Crystal record: TiNbGe (P3m1)

TiNbGe was modelled from TiNbC (P3m1; itself made from Nb2C by substitution) by replacing C by Ge.

Structure relaxed by PBEsol in a DFT program. Relaxed separately: the machine-learned potential PET-MAD-S 1.6.

Computing times, on virtual CPUs of a shared Intel Xeon (Granite Rapids) server
Method | k-points | One run
PBEsol | 13×13×7 | 35 s on 1 CPU
r2SCAN | 13×13×7 | 54 s on 1 CPU
PET-MAD-S 1.6 | n/a | under 1 s on 1 CPU
One run is the wall time to compute the 3-atom cell from scratch, at fixed geometry with those k-points, plus any analysis of its bands, orbitals and charges, which differs between methods.

The cell's proportions changed by 32% as it relaxed. A machine-learned potential finds that this structure, once disturbed, distorts and gains at least 180 meV per atom. PBEsol: This metal's shear constants change too much with the k-mesh or smearing to give. The plasma energy is the unscreened one, from the bands' slopes on the Fermi surface, which was sampled on a fine grid of its own, and not on the k-mesh. It is not the plasmon's energy, which is shifted by transitions between bands. Among metals that have been measured, Drude fits to optical data mostly come within 10% of such values for simple and noble metals. They are up to about 40% lower for transition metals and their compounds, and lower still for strongly correlated ones. The mean over directions is a root mean square, and can be far from the value in any one direction: here the values in the basal plane and along c differ by a factor of up to 3.1. The product ρλ of resistivity and mean free path follows from the Fermi surface alone, which was sampled on a fine grid of its own, and not on the k-mesh. It assumes one mean free path λ for all electrons, and gives neither ρ nor λ by itself. The smaller it is, the less resistivity a thin film's or wire's surfaces add. As a guide to real films it is rough: among metals that have been measured, fits to resistivity against thickness match it for some, and are larger for most, at times tenfold. The mean over directions is a harmonic one, and can be far from the value in any one direction: here the values in the basal plane and along c differ by a factor of up to 6.9.

The crystal is trigonal (P3m1). Its primitive cell in fractional coordinates:
a, b, c = 3.029, 3.029, 6.404 Å; α, β, γ = 90°, 90°, 120°
Ge 0 0 0.0014
Ti 0.3333 0.6667 0.3262
Nb 0.6667 0.3333 0.6724

At 0 K, PBEsol finds it unstable against strain.

Property | PBEsol | PET-MAD-S 1.6
Formation energy (eV/atom) | −0.113 | −0.115
Volume per atom (Å³) | 16.96 | 17.51
Drude plasma energy (mean over directions), in eV | 3.70 | n/a
Resistivity times mean free path, ρλ (mean over directions), in 10⁻¹⁶ Ω m² | 14.5 | n/a

It has no band gap in PBEsol, and the states at the Fermi level are mainly Ti d and Nb d.